Relaxed structures: TiTaNb2Co8

In TiTaNb2Co8, one Co atom in 24 (site 4 of 4) was replaced by Fe or Pt. All runs used one cell of 36 atoms, in which the atoms and the lattice relaxed.

Fe substituting for Co (site 4 of 4) in TiTaNb2Co8 (P3m1), 1 in 24, spin-polarized, relaxed in r2SCAN (doubtful):
36
Lattice="-0.0078 0.0045 7.7883 0.0224 8.296 0.0048 -7.1734 -4.1674 0.0048" pbc="T T T"
Co -0.001 2.77 0.003
Nb -4.791 -2.773 0.503
Nb -2.38 1.389 0.499
Nb 0.006 5.521 0.499
Co -7.17 -2.821 1.933
Co -5.939 -0.689 1.933
Co -3.609 -0.684 1.928
Co -4.771 1.346 1.93
Co -5.987 3.454 1.933
Co -3.542 3.465 1.933
Co -1.205 3.465 1.93
Co -2.373 5.49 1.933
Co -1.153 7.613 1.93
Nb -2.389 1.378 3.443
Nb -4.754 5.514 3.446
Nb 0.01 5.534 3.443
Co -7.164 -1.403 3.885
Co -4.764 2.751 3.896
Co -2.365 6.905 3.896
Ta -4.769 -0.008 4.331
Ta -7.152 4.122 4.336
Ta -2.371 4.138 4.347
Fe -5.973 -2.091 5.866
Co -3.619 -2.079 5.86
Co -7.163 0.014 5.865
Co -2.396 0.021 5.863
Co -5.991 2.051 5.868
Co -3.558 2.068 5.867
Co -1.217 2.054 5.86
Co -4.784 4.161 5.865
Co -1.172 6.202 5.867
Ti -4.771 0.003 7.341
Ti -2.4 4.156 7.333
Ti 0.011 8.285 7.341
Co -4.774 2.758 7.781
Co -2.377 6.909 7.781

Fe substituting for Co (site 4 of 4) in TiTaNb2Co8 (P3m1), 1 in 24, spin-polarized, relaxed in PBEsol:
36
Lattice="0.0014 -0.0008 7.6279 0.0052 8.1363 -0.0008 -7.0437 -4.0727 -0.0008" pbc="T T T"
Nb -4.701 -2.712 0.482
Nb -7.039 1.335 0.471
Nb -2.332 1.362 0.472
Co -7.038 -2.737 1.904
Co -5.847 -0.676 1.904
Co -3.537 -0.67 1.902
Co -1.157 -0.667 1.902
Co -4.694 1.332 1.901
Co -5.882 3.395 1.901
Co -3.5 3.396 1.902
Co -1.187 3.398 1.903
Co -2.341 5.403 1.902
Nb -4.696 -2.715 3.299
Nb -2.336 1.361 3.298
Nb 0.003 5.412 3.298
Co -7.021 -1.372 3.81
Co -2.356 -1.358 3.807
Co -4.696 2.716 3.806
Ta -4.681 0.016 4.333
Ta -2.341 4.065 4.342
Ta -0.004 8.116 4.333
Fe -5.858 -2.044 5.723
Co -3.549 -2.034 5.725
Co -2.354 0.013 5.723
Co -5.882 2.029 5.723
Co -3.514 2.024 5.723
Co -1.186 2.026 5.724
Co -4.707 4.087 5.724
Co 0.002 4.084 5.724
Co -1.16 6.101 5.723
Ti -4.676 0.012 7.157
Ti -2.346 4.067 7.153
Ti 0.002 8.113 7.157
Co -7.019 -1.374 7.62
Co -2.352 -1.358 7.624
Co -4.694 2.713 7.623

Pt substituting for Co (site 4 of 4) in TiTaNb2Co8 (P3m1), 1 in 24, spin-polarized, relaxed in r2SCAN (doubtful):
36
Lattice="0.0025 -0.0015 7.7903 -0.062 8.2894 -0.0016 -7.2098 -4.091 -0.0016" pbc="T T T"
Co -2.403 -1.359 0.002
Co -4.851 2.796 0.001
Co -0.129 2.826 0.033
Nb -2.439 1.387 0.479
Nb -7.248 1.455 0.478
Nb -4.842 5.547 0.513
Co -7.215 -2.737 1.918
Co -3.642 -0.658 1.926
Co -6.002 -0.637 1.918
Co -4.835 1.379 1.923
Co -6.078 3.518 1.924
Co -3.623 3.487 1.932
Co -1.286 3.494 1.937
Co -2.449 5.521 1.932
Co -1.229 7.624 1.923
Nb -7.24 1.433 3.421
Nb -2.416 1.391 3.423
Nb -4.845 5.548 3.428
Co -2.392 -1.357 3.899
Co -4.848 2.786 3.898
Co -0.076 2.795 3.87
Ta -4.839 0.035 4.309
Ta -0.006 0.011 4.31
Ta -2.446 4.163 4.337
Co -1.298 2.091 5.847
Co -4.766 4.121 5.849
Co -0.077 4.206 5.847
Co -3.57 6.194 5.849
Pt -5.976 -2.052 5.889
Co -2.399 0.033 5.861
Co -3.625 2.02 5.859
Co -6.055 2.097 5.859
Co -1.18 6.256 5.859
Ti -4.858 0.028 7.343
Ti -0.009 0.03 7.344
Ti -2.45 4.166 7.345

Pt substituting for Co (site 4 of 4) in TiTaNb2Co8 (P3m1), 1 in 24, spin-polarized, relaxed in PBEsol:
36
Lattice="-0.0042 0.0024 7.6513 -0.0203 8.1633 0.0026 -7.0798 -4.0641 0.0026" pbc="T T T"
Co -4.728 2.703 0.003
Co -0.12 2.787 0.037
Co -2.351 6.819 0.003
Nb -7.084 1.37 0.475
Nb -2.355 1.363 0.473
Nb -4.723 5.444 0.529
Co -5.9 -0.652 1.903
Co -3.563 -0.665 1.906
Co -4.729 1.349 1.919
Co -0.012 1.348 1.9
Co -5.932 3.43 1.908
Co -3.543 3.419 1.91
Co -1.234 3.43 1.929
Co -2.379 5.434 1.91
Co -1.179 7.497 1.919
Nb -4.728 -2.705 3.308
Nb -7.084 1.359 3.304
Nb -2.346 1.368 3.302
Co -4.731 2.724 3.816
Co -0.065 2.755 3.785
Co -2.371 6.811 3.816
Ta -4.689 0.045 4.333
Ta -0.031 8.114 4.333
Ta -2.395 4.1 4.354
Co -2.371 0.015 5.739
Co -3.565 1.999 5.741
Co -5.925 2.058 5.741
Co -1.275 2.066 5.73
Co -4.643 4.047 5.749
Co -0.074 4.146 5.73
Co -3.473 6.074 5.749
Co -1.161 6.164 5.741
Pt -5.887 -2.036 5.78
Ti -4.702 0.036 7.193
Ti -2.394 4.1 7.179
Ti -0.029 8.13 7.193
